Relaxed structures: SnGeTi2O8

Hydrostatic pressure was applied to SnGeTi2O8. The atoms and the lattice relaxed at each pressure.

SnGeTi2O8 (P3), at 1.5 GPa, relaxed in r2SCAN (VASP):
{"group": "P3", "cell": {"a": 5.408, "c": 9.744}, "sites": [["Ge", "1a", 0, 0, 0.0588], ["O", "1a", 0, 0, 0.2351], ["O", "1b", "1/3", "2/3", 0.7533], ["O", "3d", 0.0292, 0.681, 0.5009], ["O", "3d", 0.0515, 0.3257, 0.999], ["Sn", "1a", 0, 0, 0.4304], ["Ti", "1b", "1/3", "2/3", 0.5675], ["Ti", "1b", "1/3", "2/3", 0.9377]]}

SnGeTi2O8 (P3), at 1.5 GPa, relaxed in PBEsol (Quantum ESPRESSO):
{"group": "P3", "cell": {"a": 5.41, "c": 9.717}, "sites": [["Ge", "1a", 0, 0, 0.0584], ["O", "1a", 0, 0, 0.2355], ["O", "1b", "1/3", "2/3", 0.7529], ["O", "3d", 0.0289, 0.6802, 0.5017], ["O", "3d", 0.052, 0.3265, 0.9982], ["Sn", "1a", 0, 0, 0.4315], ["Ti", "1b", "1/3", "2/3", 0.5673], ["Ti", "1b", "1/3", "2/3", 0.9374]]}

SnGeTi2O8 (P3), at 3 GPa, relaxed in r2SCAN (VASP):
{"group": "P3", "cell": {"a": 5.24, "c": 9.77}, "sites": [["Ge", "1a", 0, 0, 0.0596], ["O", "1a", 0, 0, 0.2348], ["O", "1b", "1/3", "2/3", 0.7537], ["O", "3d", 0.0116, 0.6622, 0.5006], ["O", "3d", 0.0279, 0.3254, 0.9994], ["Sn", "1a", 0, 0, 0.4288], ["Ti", "1b", "1/3", "2/3", 0.5689], ["Ti", "1b", "1/3", "2/3", 0.9371]]}

SnGeTi2O8 (P3), at 3 GPa, relaxed in PBEsol (Quantum ESPRESSO):
{"group": "P3", "cell": {"a": 5.23, "c": 9.739}, "sites": [["Ge", "1a", 0, 0, 0.0588], ["O", "1a", 0, 0, 0.235], ["O", "1b", "1/3", "2/3", 0.7535], ["O", "3d", 0.0098, 0.6598, 0.5015], ["O", "3d", 0.0262, 0.3262, 0.9985], ["Sn", "1a", 0, 0, 0.4297], ["Ti", "1b", "1/3", "2/3", 0.5688], ["Ti", "1b", "1/3", "2/3", 0.937]]}

SnGeTi2O8 (P3), at 6 GPa, relaxed in r2SCAN (VASP):
{"group": "P3", "cell": {"a": 5.062, "c": 9.758}, "sites": [["Ge", "1a", 0, 0, 0.0598], ["O", "1a", 0, 0, 0.2341], ["O", "1b", "1/3", "2/3", 0.7545], ["O", "3d", 0.005, 0.325, 0.9996], ["O", "3d", 0.356, 0.351, 0.5003], ["Sn", "1a", 0, 0, 0.4271], ["Ti", "1b", "1/3", "2/3", 0.5705], ["Ti", "1b", "1/3", "2/3", 0.937]]}

SnGeTi2O8 (P3), at 6 GPa, relaxed in PBEsol (Quantum ESPRESSO):
{"group": "P3", "cell": {"a": 5.043, "c": 9.731}, "sites": [["Ge", "1a", 0, 0, 0.059], ["O", "1a", 0, 0, 0.2342], ["O", "1b", "1/3", "2/3", 0.7545], ["O", "3d", 0.0021, 0.3258, 0.9988], ["O", "3d", 0.3595, 0.3516, 0.5011], ["Sn", "1a", 0, 0, 0.4278], ["Ti", "1b", "1/3", "2/3", 0.5706], ["Ti", "1b", "1/3", "2/3", 0.9369]]}
